LaAl2As2 (P-3m1)

LaAl2As2 was derived from LaAl2Ge2 (P-3m1) by replacing Ge by As.

Structure relaxed by r2SCAN in our DFT code. Relaxed separately: PBEsol (our DFT code).

Computing times, on virtual CPUs of a shared Intel Xeon (Granite Rapids) server
Method | k-points | One run
r2SCAN (our DFT code) | 10×10×5 | 56 s on 1 CPU
r2SCAN (VASP) | 10×10×5 | not given
PBEsol (our DFT code) | 10×10×5 | 26 s on 1 CPU
rSCAN (VASP) | 10×10×5 | not given
One run is the wall time to compute the 5-atom cell from scratch, at fixed geometry with those k-points, plus any analysis of its bands, orbitals and charges, which differs between methods.

The plasma energy is the unscreened one, from the bands' slopes on the Fermi surface, which was sampled on a fine grid of its own, and not on the k-mesh. It is not the plasmon's energy, which is shifted by transitions between bands. Among metals that have been measured, Drude fits to optical data mostly come within 10% of such values for simple and noble metals. They are up to about 40% lower for transition metals and their compounds, and lower still for strongly correlated ones. The mean over directions is a root mean square. The product ρλ of resistivity and mean free path follows from the Fermi surface alone, which was sampled on a fine grid of its own, and not on the k-mesh. It assumes one mean free path λ for all electrons, and gives neither ρ nor λ by itself. The smaller it is, the less resistivity a thin film's or wire's surfaces add. As a guide to real films it is rough: among metals that have been measured, fits to resistivity against thickness match it for some, and are larger for most, at times tenfold. The mean over directions is a harmonic one, and can be far from the value in any one direction: here the values in the basal plane and along c differ by a factor of up to 1.6.

The crystal is trigonal (P-3m1). Its primitive cell in POSCAR format:
LaAl2As2
1.0
4.4444 0 0
-2.2222 3.8489 0
0 0 6.6288
Al As La
2 2 1
Direct
0.6667 0.3333 0.3381
0.3333 0.6667 0.6619
0.6667 0.3333 0.7136
0.3333 0.6667 0.2864
0 0 0

Property | r2SCAN | PBEsol
Formation energy (eV/atom) | −0.654 | −0.575
Volume per atom (Å³) | 22.68 | 22.04
Drude plasma energy (mean over directions), in eV | 4.96 | 5.15
Resistivity times mean free path, ρλ (mean over directions), in 10⁻¹⁶ Ω m² | 12.5 | 11.7

It has no band gap in r2SCAN.

At 0 K, the machine-learned potential PET-OMat-S finds no imaginary vibration in a supercell of 40 atoms.